Relaxed structures from a DFT study of interstitial Si in CdS (P63mc)

They can include metastable forms and reference structures, such as a clean host or a free molecule. Learned potentials proposed many of the starting structures, and made any amorphous part.

A periodic cell (Cd24S24Si, charge +4), relaxed in HSE06:
49
Lattice="8.2872 0 -6.7361 -4.1436 7.1769 -6.7361 4.1436 7.1769 6.7361" pbc="T T T"
S 2.279 8.245 -7.723
S 6.267 8.239 -7.655
S 4.082 4.688 -7.584
Si 8.061 2.226 -6.818
Cd 6.109 5.872 -6.751
Cd 4.283 9.531 -6.787
Cd 0.53 9.576 -6.8
Cd 6.134 13.037 -6.765
Cd 2.059 5.897 -6.703
Cd 8.196 9.563 -6.706
S 8.242 2.337 -4.632
S -0.156 9.609 -4.352
S 4.097 9.583 -4.282
S 6.187 13.079 -4.272
S -2.123 5.822 -4.157
S 1.939 5.951 -4.166
S 6.063 5.972 -4.24
S 8.219 9.461 -4.198
S 4.064 2.362 -4.109
Cd 6.097 1.067 -3.487
Cd 2.077 8.35 -3.501
Cd -0.046 4.629 -3.37
Cd 4.022 4.779 -3.396
Cd 8.089 4.849 -3.427
Cd -2.071 8.166 -3.412
Cd 6.112 8.354 -3.367
Cd 10.321 8.421 -3.402
Cd 8.193 11.849 -3.373
Cd 4.115 11.945 -3.38
Cd 0.089 11.978 -3.29
S 2.037 8.632 -0.989
S 8.217 4.733 -0.939
S 4.069 12.106 -0.862
S 4.027 4.753 -0.789
S 6.162 8.342 -0.84
S 10.439 8.422 -0.764
S -0.069 11.938 -0.829
S 1.626 1.314 -0.7
S -0.063 4.287 -0.692
Cd 4.175 9.727 -0.092
Cd 6.213 5.976 0.013
Cd 2.429 6.544 0.07
Cd 8.14 9.568 0.103
Cd 1.96 13.101 0.073
Cd 2.137 3.684 0.955
S 4.089 9.482 2.448
S 2.034 5.877 2.478
S 6.2 5.989 2.533
Cd 6.112 8.352 3.376

A periodic cell (Cd24S24Si, charge +3, net moment 1 μB), relaxed in HSE06:
49
Lattice="8.2872 0 -6.7361 -4.1436 7.1769 -6.7361 4.1436 7.1769 6.7361" pbc="T T T"
Si 4.161 7.191 -11.662
S 4.132 4.754 -7.506
S 2.045 8.377 -7.509
S 6.23 8.377 -7.512
Cd 2.072 5.981 -6.758
Cd 6.188 5.981 -6.756
Cd 4.139 9.545 -6.761
S 8.301 2.073 -4.272
S -2.345 6.158 -4.268
S 6.525 13.336 -4.277
S 4.061 2.46 -4.237
S 6.187 5.945 -4.237
S 2.051 6.043 -4.239
S 8.297 9.466 -4.235
S 0.12 9.635 -4.237
S 4.217 9.569 -4.242
Cd 4.099 4.835 -3.369
Cd 6.221 8.319 -3.362
Cd 2.151 8.403 -3.363
Cd 0.264 4.654 -3.294
Cd 8.281 5.071 -3.297
Cd 3.888 11.804 -3.29
Cd 5.958 1.358 -3.196
Cd -1.78 8.54 -3.194
Cd 8.302 11.66 -3.193
S 2.075 1.219 -0.863
S 4.119 4.788 -0.859
S 6.205 8.348 -0.853
S 2.082 8.372 -0.855
S 10.323 8.354 -0.864
S 0.012 11.933 -0.863
S 8.247 4.749 -0.842
S -0.021 4.821 -0.841
S 4.173 11.936 -0.837
Cd -0.033 2.42 -0.233
Cd 10.331 5.932 -0.219
Cd 2.104 13.152 -0.225
Cd 4.109 2.431 -0.015
Cd 2.083 5.999 -0.033
Cd 6.17 5.975 -0.035
Cd 4.149 9.524 -0.024
Cd 8.256 9.511 -0.017
Cd 0.047 9.562 -0.014
S 2.099 5.928 2.5
S 6.255 6.036 2.5
S 4.097 9.575 2.509
Cd 4.2 4.829 3.343
Cd 2.084 8.313 3.341
Cd 6.18 8.407 3.343

A periodic cell (Cd24S24Si, charge +2), relaxed in HSE06:
49
Lattice="8.2872 0 -6.7361 -4.1436 7.1769 -6.7361 4.1436 7.1769 6.7361" pbc="T T T"
Si 4.143 7.175 -11.941
S 4.133 4.762 -7.511
S 2.055 8.37 -7.514
S 6.221 8.376 -7.522
Cd 2.076 5.982 -6.717
Cd 6.182 5.987 -6.719
Cd 4.139 9.539 -6.72
S 8.296 2.192 -4.26
S -2.247 6.096 -4.253
S 6.417 13.27 -4.256
S 4.099 2.445 -4.217
S 6.202 5.936 -4.202
S 2.03 6.038 -4.2
S 8.296 9.5 -4.215
S 0.085 9.611 -4.215
S 4.22 9.594 -4.204
Cd 2.044 1.246 -3.39
Cd 0.024 4.797 -3.378
Cd 4.09 4.828 -3.359
Cd 8.272 4.799 -3.383
Cd 6.233 8.318 -3.351
Cd 2.146 8.419 -3.351
Cd 4.139 11.948 -3.377
Cd 6.045 1.313 -3.232
Cd -1.876 8.494 -3.241
Cd 8.308 11.751 -3.23
S 8.22 4.723 -0.867
S -0.031 4.855 -0.863
S 4.205 11.931 -0.863
S 2.078 1.216 -0.847
S 4.121 4.788 -0.837
S 2.085 8.369 -0.831
S 6.207 8.35 -0.83
S 10.332 8.355 -0.848
S 0.007 11.932 -0.846
Cd -0.024 2.471 -0.218
Cd 10.284 5.909 -0.214
Cd 2.142 13.126 -0.214
Cd 4.127 2.421 -0.003
Cd 2.076 5.99 -0.004
Cd 6.178 5.973 -0.006
Cd 4.15 9.537 0.003
Cd 8.263 9.526 -0.005
Cd 0.033 9.551 -0.004
S 2.079 5.91 2.533
S 6.279 6.027 2.531
S 4.097 9.604 2.539
Cd 4.211 4.815 3.349
Cd 2.075 8.309 3.343

A periodic cell (Cd24S24Si, charge +1, net moment 1 μB), relaxed in HSE06:
49
Lattice="8.2872 0 -6.7361 -4.1436 7.1769 -6.7361 4.1436 7.1769 6.7361" pbc="T T T"
Cd 2.146 8.247 -10.111
Cd 4.222 4.868 -9.938
S 2.065 8.341 -7.579
S 6.19 8.499 -7.65
S 4.161 4.807 -7.353
Cd 6.379 6.091 -7.067
Cd 1.919 5.957 -6.849
Cd 8.234 2.308 -6.745
Cd 4.101 9.563 -6.716
Cd 8.257 9.554 -6.654
Cd 6.176 13.094 -6.668
Cd 4.124 2.375 -6.602
Cd -0.023 9.363 -6.626
S 6.729 6.49 -4.559
Cd 4.392 5.739 -4.361
S 1.985 6.13 -4.309
S 8.242 2.395 -4.229
S 4.141 9.531 -4.176
S 0.013 9.627 -4.161
S -1.999 6.013 -4.084
S 8.405 9.725 -4.129
S 6.222 13.058 -4.121
S 4.075 2.314 -3.955
Cd 0.09 4.693 -3.427
Cd 8.157 4.768 -3.353
Cd -2.075 8.462 -3.434
Cd 4.084 11.924 -3.355
Cd 10.317 8.303 -3.311
Cd 2.033 8.445 -3.28
Cd 6.325 8.637 -3.266
Cd -0.024 11.996 -3.294
Si 5.117 3.89 -2.713
S 4.089 4.57 -0.855
S 0.041 4.666 -0.913
S 8.242 4.77 -0.818
S 2.024 8.306 -0.771
S 6.218 8.342 -0.762
S 10.277 8.314 -0.755
S -0.04 11.94 -0.777
S 4.051 11.858 -0.817
S 2.029 1.076 -0.729
Cd 1.983 5.927 0.043
Cd 6.155 5.905 -0.009
Cd 4.11 9.476 0.047
Cd 2.015 13.051 0.131
S 6.186 5.937 2.518
S 2.054 5.931 2.56
S 4.131 9.481 2.575
Cd 6.108 8.242 3.502

A periodic cell (Cd24S24Si), relaxed in HSE06:
49
Lattice="8.2872 0 -6.7361 -4.1436 7.1769 -6.7361 4.1436 7.1769 6.7361" pbc="T T T"
Cd 4.097 4.821 -10.014
S 6.207 8.337 -7.673
S 2.02 8.457 -7.64
S 3.912 4.941 -7.533
Cd 6.07 5.94 -6.8
Cd 4.152 9.526 -6.84
Cd 8.271 2.398 -6.677
Cd 4.075 2.572 -6.742
Cd 8.18 9.56 -6.712
Cd 1.242 6.383 -6.416
Si -1.1 7.111 -5.255
S -2.058 5.165 -4.731
S 6.219 6.018 -4.252
S 4.195 9.521 -4.311
S 6.298 13.263 -4.293
S 4.162 2.465 -4.166
S 8.294 2.544 -4.168
S 8.226 9.612 -4.194
S 0.228 9.881 -4.236
S 2.095 6.048 -4.028
Cd 4.31 11.904 -3.588
Cd 6.256 1.272 -3.416
Cd 0.105 4.673 -3.367
Cd 10.333 8.507 -3.373
Cd -1.961 8.625 -3.429
Cd 4.201 4.849 -3.344
Cd 8.283 4.913 -3.342
Cd 6.21 8.364 -3.35
Cd 2.104 8.489 -3.319
Cd 2.251 1.18 -3.168
S 4.3 11.703 -1.061
S -0.287 11.886 -1.037
S -0.086 4.771 -0.859
S 8.266 4.798 -0.814
S 4.084 4.909 -0.806
S 6.269 8.331 -0.826
S 2.046 8.487 -0.785
S 10.3 8.51 -0.834
Cd 2.027 12.438 -0.631
S 2.071 0.994 -0.506
Cd 1.937 6.065 -0.083
Cd 10.29 6.126 -0.059
Cd 4.201 2.549 0.004
Cd 6.218 5.983 0.058
Cd 4.221 9.442 0.107
S 1.996 6.145 2.46
S 6.351 6.044 2.607
S 4.292 9.433 2.644
Cd 4.102 5.052 3.184

A periodic cell (Cd24S24Si, charge +4), relaxed in DD-RSH-CAM:
49
Lattice="8.2872 0 -6.7361 -4.1436 7.1769 -6.7361 4.1436 7.1769 6.7361" pbc="T T T"
S 2.29 8.24 -7.728
S 6.271 8.235 -7.657
S 4.084 4.686 -7.582
Si 8.064 2.23 -6.818
Cd 6.114 5.868 -6.753
Cd 4.288 9.529 -6.787
Cd 0.528 9.564 -6.81
Cd 6.133 13.042 -6.767
Cd 2.062 5.899 -6.702
Cd 8.195 9.565 -6.705
S 8.244 2.339 -4.641
S -0.161 9.609 -4.361
S 4.094 9.583 -4.281
S 6.187 13.08 -4.274
S -2.121 5.821 -4.154
S 1.937 5.951 -4.162
S 6.06 5.971 -4.241
S 8.222 9.457 -4.195
S 4.065 2.363 -4.105
Cd 6.104 1.07 -3.492
Cd 2.068 8.354 -3.505
Cd -0.046 4.626 -3.365
Cd 4.021 4.779 -3.388
Cd 8.087 4.845 -3.43
Cd -2.077 8.168 -3.415
Cd 6.111 8.354 -3.368
Cd 10.322 8.411 -3.398
Cd 8.193 11.848 -3.373
Cd 4.114 11.946 -3.38
Cd 0.089 11.976 -3.29
S 2.036 8.644 -0.994
S 8.216 4.731 -0.941
S 4.067 12.115 -0.862
S 4.015 4.746 -0.779
S 6.162 8.341 -0.838
S 10.45 8.429 -0.758
S -0.07 11.94 -0.827
S 1.626 1.325 -0.692
S -0.056 4.284 -0.686
Cd 4.175 9.732 -0.094
Cd 6.208 5.971 0.01
Cd 2.422 6.55 0.064
Cd 8.145 9.565 0.104
Cd 1.958 13.107 0.076
Cd 2.136 3.683 0.958
S 4.087 9.479 2.447
S 2.033 5.871 2.474
S 6.199 5.991 2.533
Cd 6.112 8.354 3.381

A periodic cell (Cd24S24Si, charge +3, net moment 1 μB), relaxed in DD-RSH-CAM:
49
Lattice="8.2872 0 -6.7361 -4.1436 7.1769 -6.7361 4.1436 7.1769 6.7361" pbc="T T T"
Si 4.16 7.19 -11.658
S 4.132 4.753 -7.504
S 2.044 8.377 -7.508
S 6.23 8.378 -7.511
Cd 2.073 5.981 -6.757
Cd 6.188 5.982 -6.755
Cd 4.138 9.544 -6.759
S 8.301 2.065 -4.274
S -2.352 6.162 -4.27
S 6.531 13.339 -4.278
S 4.058 2.461 -4.236
S 6.189 5.941 -4.236
S 2.047 6.043 -4.238
S 8.297 9.463 -4.233
S 0.123 9.636 -4.236
S 4.219 9.572 -4.241
Cd 4.098 4.838 -3.371
Cd 6.219 8.317 -3.364
Cd 2.153 8.402 -3.365
Cd 0.247 4.665 -3.301
Cd 8.28 5.05 -3.303
Cd 3.907 11.814 -3.297
Cd 5.958 1.359 -3.196
Cd -1.78 8.541 -3.195
Cd 8.302 11.661 -3.194
S 2.072 1.218 -0.86
S 4.118 4.787 -0.859
S 6.206 8.347 -0.854
S 2.082 8.373 -0.855
S 10.325 8.352 -0.861
S 0.012 11.936 -0.861
S 8.243 4.746 -0.845
S -0.022 4.826 -0.844
S 4.178 11.935 -0.84
Cd -0.033 2.425 -0.232
Cd 10.328 5.93 -0.218
Cd 2.108 13.15 -0.224
Cd 4.109 2.43 -0.014
Cd 2.082 5.999 -0.032
Cd 6.17 5.974 -0.034
Cd 4.15 9.525 -0.023
Cd 8.256 9.511 -0.016
Cd 0.047 9.563 -0.013
S 2.097 5.924 2.502
S 6.26 6.036 2.502
S 4.095 9.579 2.511
Cd 4.201 4.83 3.344
Cd 2.085 8.311 3.342
Cd 6.178 8.408 3.344

A periodic cell (Cd24S24Si, charge +2), relaxed in DD-RSH-CAM:
49
Lattice="8.2872 0 -6.7361 -4.1436 7.1769 -6.7361 4.1436 7.1769 6.7361" pbc="T T T"
Si 4.143 7.175 -11.945
S 4.133 4.762 -7.508
S 2.054 8.37 -7.511
S 6.221 8.377 -7.52
Cd 2.077 5.981 -6.715
Cd 6.182 5.988 -6.718
Cd 4.139 9.54 -6.718
S 8.296 2.179 -4.264
S -2.259 6.102 -4.256
S 6.428 13.276 -4.26
S 4.097 2.446 -4.217
S 6.203 5.932 -4.2
S 2.026 6.038 -4.198
S 8.296 9.497 -4.214
S 0.087 9.612 -4.215
S 4.222 9.597 -4.202
Cd 2.042 1.247 -3.389
Cd 0.013 4.804 -3.382
Cd 4.088 4.829 -3.36
Cd 8.271 4.786 -3.388
Cd 6.233 8.316 -3.351
Cd 2.148 8.42 -3.352
Cd 4.15 11.954 -3.382
Cd 6.044 1.314 -3.23
Cd -1.875 8.495 -3.239
Cd 8.307 11.749 -3.228
S 8.216 4.72 -0.871
S -0.032 4.86 -0.867
S 4.21 11.928 -0.867
S 2.076 1.214 -0.845
S 4.121 4.788 -0.837
S 6.207 8.35 -0.83
S 2.086 8.369 -0.831
S 10.334 8.354 -0.846
S 0.006 11.934 -0.843
Cd -0.023 2.475 -0.22
Cd 10.281 5.907 -0.216
Cd 2.146 13.123 -0.216
Cd 4.126 2.421 -0.003
Cd 2.076 5.99 -0.003
Cd 6.178 5.973 -0.005
Cd 4.151 9.537 0.004
Cd 8.264 9.525 -0.005
Cd 0.033 9.552 -0.004
S 2.078 5.906 2.536
S 6.283 6.027 2.534
S 4.095 9.607 2.542
Cd 2.075 8.307 3.344
Cd 4.212 4.816 3.35

A periodic cell (Cd24S24Si, charge +1, net moment 1 μB), relaxed in DD-RSH-CAM:
49
Lattice="8.2872 0 -6.7361 -4.1436 7.1769 -6.7361 4.1436 7.1769 6.7361" pbc="T T T"
Cd 2.144 8.246 -10.114
Cd 4.222 4.869 -9.931
S 6.188 8.503 -7.653
S 2.065 8.341 -7.582
S 4.164 4.81 -7.343
Cd 6.384 6.093 -7.076
Cd 1.917 5.957 -6.851
Cd 8.234 2.306 -6.746
Cd 4.1 9.564 -6.717
Cd 8.256 9.552 -6.652
Cd 6.175 13.094 -6.668
Cd 4.124 2.375 -6.597
Cd -0.023 9.362 -6.625
S 6.734 6.496 -4.569
Cd 4.393 5.746 -4.374
S 1.983 6.13 -4.311
S 8.239 2.396 -4.23
S 4.142 9.524 -4.175
S 0.014 9.63 -4.16
S -1.999 6.014 -4.077
S 8.408 9.73 -4.128
S 6.222 13.052 -4.119
S 4.077 2.326 -3.95
Cd 0.09 4.691 -3.428
Cd 8.156 4.771 -3.355
Cd -2.076 8.465 -3.436
Cd 4.082 11.92 -3.357
Cd 10.315 8.3 -3.311
Cd 2.03 8.444 -3.279
Cd 6.33 8.637 -3.267
Cd -0.024 11.997 -3.293
Si 5.119 3.889 -2.708
S 4.088 4.566 -0.861
S 0.045 4.663 -0.914
S 8.24 4.772 -0.818
S 2.024 8.304 -0.768
S 6.219 8.341 -0.761
S 10.275 8.314 -0.753
S -0.04 11.938 -0.775
S 4.047 11.856 -0.818
S 2.03 1.074 -0.727
Cd 1.986 5.923 0.041
Cd 6.152 5.904 -0.009
Cd 4.11 9.475 0.048
Cd 2.014 13.049 0.136
S 6.187 5.939 2.517
S 2.053 5.928 2.56
S 4.13 9.478 2.576
Cd 6.111 8.245 3.502

A periodic cell (Cd24S24Si), relaxed in DD-RSH-CAM:
49
Lattice="8.2872 0 -6.7361 -4.1436 7.1769 -6.7361 4.1436 7.1769 6.7361" pbc="T T T"
Cd 4.099 4.826 -10.014
S 6.208 8.332 -7.666
S 2.02 8.456 -7.642
S 3.904 4.946 -7.531
Cd 6.068 5.936 -6.796
Cd 4.152 9.525 -6.842
Cd 8.273 2.396 -6.679
Cd 4.072 2.575 -6.742
Cd 8.178 9.563 -6.709
Cd 1.259 6.373 -6.424
Si -1.1 7.108 -5.255
S -2.057 5.166 -4.743
S 6.22 6.019 -4.251
S 4.194 9.518 -4.314
S 6.301 13.264 -4.295
S 4.16 2.465 -4.167
S 8.291 2.546 -4.17
S 8.225 9.617 -4.19
S 0.228 9.88 -4.237
S 2.093 6.047 -4.027
Cd 4.312 11.902 -3.592
Cd 6.254 1.272 -3.418
Cd 0.101 4.671 -3.368
Cd 10.333 8.509 -3.374
Cd -1.962 8.643 -3.42
Cd 4.201 4.849 -3.344
Cd 8.284 4.914 -3.339
Cd 6.209 8.365 -3.349
Cd 2.104 8.488 -3.317
Cd 2.253 1.179 -3.16
S 4.308 11.698 -1.067
S -0.289 11.884 -1.042
S -0.089 4.769 -0.859
S 8.265 4.798 -0.81
S 4.083 4.909 -0.805
S 6.27 8.329 -0.824
S 2.045 8.493 -0.782
S 10.298 8.514 -0.834
Cd 2.031 12.439 -0.641
S 2.072 0.982 -0.5
Cd 1.934 6.068 -0.087
Cd 10.292 6.127 -0.061
Cd 4.199 2.544 0.001
Cd 6.217 5.982 0.063
Cd 4.223 9.443 0.11
S 1.992 6.148 2.456
S 6.351 6.044 2.614
S 4.296 9.43 2.649
Cd 4.098 5.053 3.181

A periodic cell (Cd24S24Si, charge +4), relaxed in HSE06:
49
Lattice="8.2872 0 -6.7361 -4.1436 7.1769 -6.7361 4.1436 7.1769 6.7361" pbc="T T T"
Si 5.961 8.518 -10.18
Cd 4.047 4.873 -10.099
Cd 1.943 8.357 -10.006
S 6.123 8.415 -7.995
S 3.989 4.768 -7.595
S 1.991 8.39 -7.475
Cd 8.228 2.363 -6.791
Cd 6.017 5.911 -6.791
Cd 1.952 5.978 -6.766
Cd 4.018 9.684 -6.835
Cd -2.154 6.124 -6.722
S 6.158 6.019 -4.293
S 4.407 9.702 -4.347
S 8.375 9.695 -4.29
S 4.101 2.4 -4.205
S 1.989 6.006 -4.158
S 6.157 13.224 -4.197
S 8.347 2.332 -4.134
S -2.15 6.456 -4.056
S -0.471 9.409 -4.055
Cd 8.213 4.874 -3.376
Cd 2.767 8.282 -3.369
Cd 6.404 8.399 -3.415
Cd 0.327 4.259 -3.327
Cd 4.165 4.755 -3.34
Cd 10.279 8.343 -3.329
Cd 4.127 12.041 -3.305
Cd 0.088 7.143 -2.475
S 1.914 8.309 -0.971
S 1.992 1.268 -0.912
S 8.254 4.848 -0.882
S -0.057 4.899 -0.911
S 6.148 8.334 -0.909
S 4.12 4.751 -0.818
S 10.276 8.455 -0.82
S 4 11.985 -0.772
S -0.065 12.088 -0.79
Cd 4.138 9.58 -0.12
Cd 4.027 2.376 0.012
Cd 6.176 5.975 -0.002
Cd 10.263 6.065 0.012
Cd 8.165 9.561 0.003
Cd -0.02 9.745 -0.045
Cd 2.13 5.929 0.083
S 4.108 9.304 2.39
S 6.138 5.807 2.518
S 2.007 5.973 2.544
Cd 6.25 8.208 3.284
Cd 4.031 4.803 3.447

A periodic cell (Cd24S24Si, charge +1, net moment 1 μB), relaxed in DD-RSH-CAM:
49
Lattice="8.2872 0 -6.7361 -4.1436 7.1769 -6.7361 4.1436 7.1769 6.7361" pbc="T T T"
Cd 4.065 4.842 -10.056
Cd 6.195 8.572 -9.994
S 2.016 8.367 -7.599
S 4.113 4.836 -7.539
S 6.223 8.317 -7.519
Cd 4.129 9.48 -6.803
Cd 4.099 2.461 -6.681
Cd 6.185 5.945 -6.665
Cd 1.933 5.989 -6.724
Cd 8.173 2.52 -6.599
Cd 8.244 9.5 -6.645
Si -1.105 6.875 -6.081
S 4.12 9.439 -4.282
S 6.28 13.282 -4.285
S 2.04 5.988 -4.184
S -2.128 6.19 -4.232
S -0.001 9.606 -4.215
S 4.059 2.443 -4.126
S 8.249 2.51 -4.093
S 6.18 6.012 -4.145
S 8.252 9.641 -4.135
Cd 4.326 11.853 -3.716
Cd 6.163 1.282 -3.378
Cd -0.054 4.86 -3.374
Cd 4.113 4.842 -3.303
Cd 2.031 8.376 -3.344
Cd 6.194 8.394 -3.287
Cd 10.333 8.468 -3.319
Cd 2.053 1.21 -3.228
Cd 8.229 4.89 -3.235
S 4.659 11.438 -1.211
Cd 2.315 12.202 -1.014
S -0.101 11.816 -0.943
S -0.032 4.827 -0.849
S 4.15 4.899 -0.754
S 6.335 8.214 -0.761
S 2.068 8.418 -0.802
S 10.339 8.463 -0.794
S 8.356 4.754 -0.711
S 1.996 1.272 -0.579
Cd 10.441 6.076 -0.061
Cd 4.208 2.523 -0.013
Cd 2.007 6.024 0.015
Cd 4.255 9.304 0.104
Cd 6.293 5.897 0.171
S 1.972 6.089 2.553
S 4.155 9.605 2.613
S 6.244 5.954 2.767
Cd 3.989 4.812 3.25

A periodic cell (Cd24S24Si, charge +3, atomic moments summing to 0.5 μB), relaxed in r2SCAN+rVV10:
49
Lattice="8.2872 0 -6.7361 -4.1436 7.1769 -6.7361 4.1436 7.1769 6.7361" pbc="T T T"
Cd 4.151 4.815 -10.133
S 4.219 4.775 -7.613
S 1.997 8.288 -7.615
S 6.161 8.462 -7.606
Cd 3.96 2.502 -6.69
Cd 2.144 5.924 -6.742
Cd 6.204 6.079 -6.748
Cd 8.273 9.342 -6.687
Cd 4.034 9.511 -6.734
Cd 0.188 9.677 -6.686
Cd 8.285 2.74 -6.555
Cd -1.775 5.806 -6.553
Cd 5.894 12.981 -6.56
S 4.199 2.417 -4.214
S 2.1 5.98 -4.232
S 6.224 6.013 -4.237
S 0.001 9.527 -4.212
S 4.131 9.562 -4.227
S 8.253 9.618 -4.213
S 8.297 2.43 -4.134
S -2.039 5.982 -4.13
S 6.193 13.155 -4.139
Cd 6.242 1.196 -3.394
Cd 0.073 4.776 -3.396
Cd 4.175 4.829 -3.41
Cd 8.279 4.853 -3.396
Cd 2.102 8.343 -3.398
Cd -2.074 8.376 -3.387
Cd 6.187 8.376 -3.402
Cd 4.109 11.92 -3.396
S 1.779 1.024 -0.882
S 8.142 4.704 -0.883
S 4.046 4.767 -0.878
S -0.009 4.92 -0.884
S 10.62 8.211 -0.882
S 6.276 8.291 -0.87
S 2.097 8.444 -0.864
S 4.252 11.881 -0.884
S -0.015 12.276 -0.87
Cd 6.12 5.924 -0.01
Cd 2.065 6.063 -0.013
Cd 4.228 9.511 -0.022
S 2.061 6.005 2.515
S 6.219 5.963 2.513
S 4.176 9.587 2.506
Cd 4.129 4.741 3.172
Cd 2.05 8.433 3.157
Cd 6.28 8.382 3.161
Si 4.13 7.172 5.221

A periodic cell (Cd24S24Si, charge +1, atomic moments summing to 0.5 μB), relaxed in r2SCAN+rVV10:
49
Lattice="8.2872 0 -6.7361 -4.1436 7.1769 -6.7361 4.1436 7.1769 6.7361" pbc="T T T"
Cd 4.061 4.844 -10.051
Cd 6.206 8.575 -9.995
S 2.012 8.366 -7.599
S 4.111 4.848 -7.532
S 6.234 8.308 -7.525
Cd 4.135 9.47 -6.812
Cd 4.09 2.472 -6.678
Cd 6.193 5.936 -6.661
Cd 1.918 5.991 -6.717
Cd 8.176 2.523 -6.601
Cd 8.248 9.502 -6.643
Si -1.096 6.87 -6.088
S 4.113 9.433 -4.29
S 6.268 13.285 -4.282
S 2.038 5.989 -4.181
S -2.14 6.187 -4.239
S 0.004 9.612 -4.216
S 4.061 2.45 -4.123
S 8.257 2.514 -4.093
S 6.18 6.013 -4.144
S 8.246 9.643 -4.134
Cd 4.312 11.85 -3.721
Cd 6.167 1.287 -3.38
Cd -0.069 4.87 -3.388
Cd 4.114 4.845 -3.298
Cd 2.027 8.375 -3.344
Cd 6.186 8.399 -3.282
Cd 10.333 8.47 -3.322
Cd 2.052 1.214 -3.224
Cd 8.231 4.894 -3.229
S 4.681 11.422 -1.215
Cd 2.331 12.184 -0.99
S -0.029 4.825 -0.862
S -0.096 11.822 -0.937
S 4.148 4.901 -0.751
S 6.339 8.199 -0.76
S 2.069 8.421 -0.806
S 10.334 8.473 -0.795
S 8.362 4.745 -0.708
S 1.993 1.267 -0.591
Cd 10.444 6.083 -0.062
Cd 4.205 2.525 -0.016
Cd 2.003 6.023 0.009
Cd 4.26 9.292 0.11
Cd 6.295 5.884 0.188
S 1.97 6.091 2.547
S 4.154 9.61 2.61
S 6.237 5.959 2.769
Cd 3.987 4.817 3.253
